Relaxed structures: ZnO

Shear strain was applied to ZnO between [001] and [110]. The strain is the decrease of the right angle between them, in hundredths of a radian. Only the atoms relaxed in the strained cells.

ZnO (F-43m), relaxed in PBE+D4+U (VASP):
{"group": "F-43m", "cell": {"a": 4.502}, "sites": [["O", "4d", 0.25, 0.25, 0.75], ["Zn", "4a", 0, 0, 0]]}

ZnO (F-43m), +1.8% shear strain between [001] and [110], relaxed in PBEsol (GPAW):
{"group": "Cm", "cell": {"a": 5.527, "b": 3.218, "c": 3.218, "beta": 124.58}, "sites": [["O", "2a", 0.25, 0, 0.747], ["Zn", "2a", 0.5, 0.5, 0.003]]}

ZnO (F-43m), +1.8% shear strain between [001] and [110], relaxed in PBE+D4+U (VASP):
{"group": "Cm", "cell": {"a": 5.467, "b": 3.184, "c": 3.184, "beta": 124.58}, "sites": [["O", "2a", 0.25, 0, 0.7472], ["Zn", "2a", 0.5, 0.5, 0.0028]]}

ZnO (F-43m), +1.8% shear strain between [001] and [110], relaxed in r2SCAN (VASP):
{"group": "Cm", "cell": {"a": 5.542, "b": 3.227, "c": 3.227, "beta": 124.58}, "sites": [["O", "2a", 0.2501, 0, 0.7471], ["Zn", "2a", 0.4999, 0.5, 0.0029]]}

ZnO (F-43m), +1.8% shear strain between [001] and [110], relaxed in LDA (CP2K):
{"group": "Cm", "cell": {"a": 5.482, "b": 3.192, "c": 3.192, "beta": 124.58}, "sites": [["O", "2a", 0.25, 0, 0.7469], ["Zn", "2a", 0.5, 0.5, 0.0031]]}

ZnO (F-43m), +3.6% shear strain between [001] and [110], relaxed in PBEsol (GPAW):
{"group": "Cm", "cell": {"a": 5.48, "b": 3.218, "c": 3.219, "beta": 123.88}, "sites": [["O", "2a", 0.2501, 0, 0.744], ["Zn", "2a", 0.4999, 0.5, 0.006]]}

ZnO (F-43m), +3.6% shear strain between [001] and [110], relaxed in PBE+D4+U (VASP):
{"group": "Cm", "cell": {"a": 5.421, "b": 3.184, "c": 3.184, "beta": 123.88}, "sites": [["O", "2a", 0.2501, 0, 0.7445], ["Zn", "2a", 0.4999, 0.5, 0.0055]]}

ZnO (F-43m), +3.6% shear strain between [001] and [110], relaxed in r2SCAN (VASP):
{"group": "Cm", "cell": {"a": 5.495, "b": 3.227, "c": 3.228, "beta": 123.88}, "sites": [["O", "2a", 0.2502, 0, 0.744], ["Zn", "2a", 0.4998, 0.5, 0.006]]}

ZnO (F-43m), +3.6% shear strain between [001] and [110], relaxed in LDA (CP2K):
{"group": "Cm", "cell": {"a": 5.436, "b": 3.192, "c": 3.193, "beta": 123.88}, "sites": [["O", "2a", 0.2501, 0, 0.7439], ["Zn", "2a", 0.4999, 0.5, 0.0061]]}

ZnO (F-43m), +5.4% shear strain between [001] and [110], relaxed in PBEsol (GPAW):
{"group": "Cm", "cell": {"a": 5.432, "b": 3.218, "c": 3.219, "beta": 123.19}, "sites": [["O", "2a", 0.2503, 0, 0.7411], ["Zn", "2a", 0.4997, 0.5, 0.0089]]}

ZnO (F-43m), +5.4% shear strain between [001] and [110], relaxed in PBE+D4+U (VASP):
{"group": "Cm", "cell": {"a": 5.374, "b": 3.184, "c": 3.185, "beta": 123.19}, "sites": [["O", "2a", 0.2503, 0, 0.7418], ["Zn", "2a", 0.4997, 0.5, 0.0082]]}

ZnO (F-43m), +5.4% shear strain between [001] and [110], relaxed in r2SCAN (VASP):
{"group": "Cm", "cell": {"a": 5.447, "b": 3.227, "c": 3.228, "beta": 123.19}, "sites": [["O", "2a", 0.2503, 0, 0.7411], ["Zn", "2a", 0.4997, 0.5, 0.0089]]}

ZnO (F-43m), +5.4% shear strain between [001] and [110], relaxed in LDA (CP2K):
{"group": "Cm", "cell": {"a": 5.389, "b": 3.192, "c": 3.193, "beta": 123.19}, "sites": [["O", "2a", 0.2503, 0, 0.7409], ["Zn", "2a", 0.4997, 0.5, 0.0091]]}
